Relaxed structures: Ag2Cu

One point defect at a time was put into Ag2Cu: Ag-on-Cu antisite; He interstitial. The perfect cell has 24 atoms. Its lattice was held, and the atoms relaxed.

Ag2Cu (P4/mmm), relaxed in r2SCAN+D3(BJ):
{"group": "P4/mmm", "cell": {"a": 2.818, "c": 11.321}, "sites": [["Ag", "1a", 0, 0, 0], ["Ag", "1d", 0.5, 0.5, 0.5], ["Ag", "2h", 0.5, 0.5, 0.1852], ["Cu", "2g", 0, 0, 0.3425]]}

A neutral Ag-on-Cu antisite in Ag2Cu (P4/mmm), 24-atom cell, relaxed in r2SCAN:
{"group": "I4mm", "cell": {"a": 5.682, "c": 22.829}, "sites": [["Ag", "2a", 0, 0, 0.1712], ["Ag", "2a", 0, 0, 0.4979], ["Ag", "2a", 0, 0, 0.9996], ["Ag", "4b", 0, 0.5, 0.4987], ["Ag", "8c", 0.2459, 0.2459, 0.59], ["Ag", "8c", 0.2462, 0.2462, 0.7527], ["Ag", "8c", 0.2499, 0.2499, 0.4074], ["Cu", "2a", 0, 0, 0.3293], ["Cu", "2a", 0, 0, 0.6713], ["Cu", "2a", 0, 0, 0.8309], ["Cu", "4b", 0, 0.5, 0.1712], ["Cu", "4b", 0, 0.5, 0.3301]]}

A neutral Ag-on-Cu antisite in Ag2Cu (P4/mmm), 24-atom cell, relaxed in PBEsol:
{"group": "I4mm", "cell": {"a": 5.627, "c": 22.614}, "sites": [["Ag", "2a", 0, 0, 0.1709], ["Ag", "2a", 0, 0, 0.498], ["Ag", "2a", 0, 0, 0.9995], ["Ag", "4b", 0, 0.5, 0.4987], ["Ag", "8c", 0.2461, 0.2461, 0.5896], ["Ag", "8c", 0.2464, 0.2464, 0.7526], ["Ag", "8c", 0.2499, 0.2499, 0.4079], ["Cu", "2a", 0, 0, 0.3295], ["Cu", "2a", 0, 0, 0.671], ["Cu", "2a", 0, 0, 0.831], ["Cu", "4b", 0, 0.5, 0.1709], ["Cu", "4b", 0, 0.5, 0.3303]]}

A neutral Ag-on-Cu antisite in Ag2Cu (P4/mmm), 24-atom cell, relaxed in r2SCAN+D3(BJ):
{"group": "I4mm", "cell": {"a": 5.636, "c": 22.642}, "sites": [["Ag", "2a", 0, 0, 0.1711], ["Ag", "2a", 0, 0, 0.4979], ["Ag", "2a", 0, 0, 0.9996], ["Ag", "4b", 0, 0.5, 0.4987], ["Ag", "8c", 0.246, 0.246, 0.5899], ["Ag", "8c", 0.2462, 0.2462, 0.7526], ["Ag", "8c", 0.2499, 0.2499, 0.4075], ["Cu", "2a", 0, 0, 0.3293], ["Cu", "2a", 0, 0, 0.6712], ["Cu", "2a", 0, 0, 0.8309], ["Cu", "4b", 0, 0.5, 0.1712], ["Cu", "4b", 0, 0.5, 0.3301]]}

A neutral He interstitial in Ag2Cu (P4/mmm), 24-atom cell, relaxed in r2SCAN:
{"group": "I4mm", "cell": {"a": 5.682, "c": 22.829}, "sites": [["Ag", "2a", 0, 0, 0.0165], ["Ag", "2a", 0, 0, 0.1387], ["Ag", "2a", 0, 0, 0.3604], ["Ag", "2a", 0, 0, 0.5014], ["Ag", "2a", 0, 0, 0.6747], ["Ag", "2a", 0, 0, 0.857], ["Ag", "4b", 0, 0.5, 0.0105], ["Ag", "4b", 0, 0.5, 0.169], ["Ag", "4b", 0, 0.5, 0.3563], ["Ag", "8c", 0.2406, 0.2406, 0.7667], ["Cu", "8c", 0.221, 0.221, 0.5872], ["Cu", "8c", 0.2387, 0.2387, 0.9339], ["He", "2a", 0, 0, 0.2285]]}

A neutral He interstitial in Ag2Cu (P4/mmm), 24-atom cell, relaxed in PBEsol:
{"group": "I4mm", "cell": {"a": 5.627, "c": 22.614}, "sites": [["Ag", "2a", 0, 0, 0.017], ["Ag", "2a", 0, 0, 0.1415], ["Ag", "2a", 0, 0, 0.3597], ["Ag", "2a", 0, 0, 0.5021], ["Ag", "2a", 0, 0, 0.6742], ["Ag", "2a", 0, 0, 0.8562], ["Ag", "4b", 0, 0.5, 0.0104], ["Ag", "4b", 0, 0.5, 0.1694], ["Ag", "4b", 0, 0.5, 0.3555], ["Ag", "8c", 0.2406, 0.2406, 0.766], ["Cu", "8c", 0.2235, 0.2235, 0.5875], ["Cu", "8c", 0.2392, 0.2392, 0.9335], ["He", "2a", 0, 0, 0.231]]}

A neutral He interstitial in Ag2Cu (P4/mmm), 24-atom cell, relaxed in r2SCAN+D3(BJ):
{"group": "I4mm", "cell": {"a": 5.636, "c": 22.642}, "sites": [["Ag", "2a", 0, 0, 0.0168], ["Ag", "2a", 0, 0, 0.1406], ["Ag", "2a", 0, 0, 0.3601], ["Ag", "2a", 0, 0, 0.5017], ["Ag", "2a", 0, 0, 0.6742], ["Ag", "2a", 0, 0, 0.8566], ["Ag", "4b", 0, 0.5, 0.0105], ["Ag", "4b", 0, 0.5, 0.1692], ["Ag", "4b", 0, 0.5, 0.3559], ["Ag", "8c", 0.2409, 0.2409, 0.7661], ["Cu", "8c", 0.2226, 0.2226, 0.5873], ["Cu", "8c", 0.2388, 0.2388, 0.9337], ["He", "2a", 0, 0, 0.2304]]}
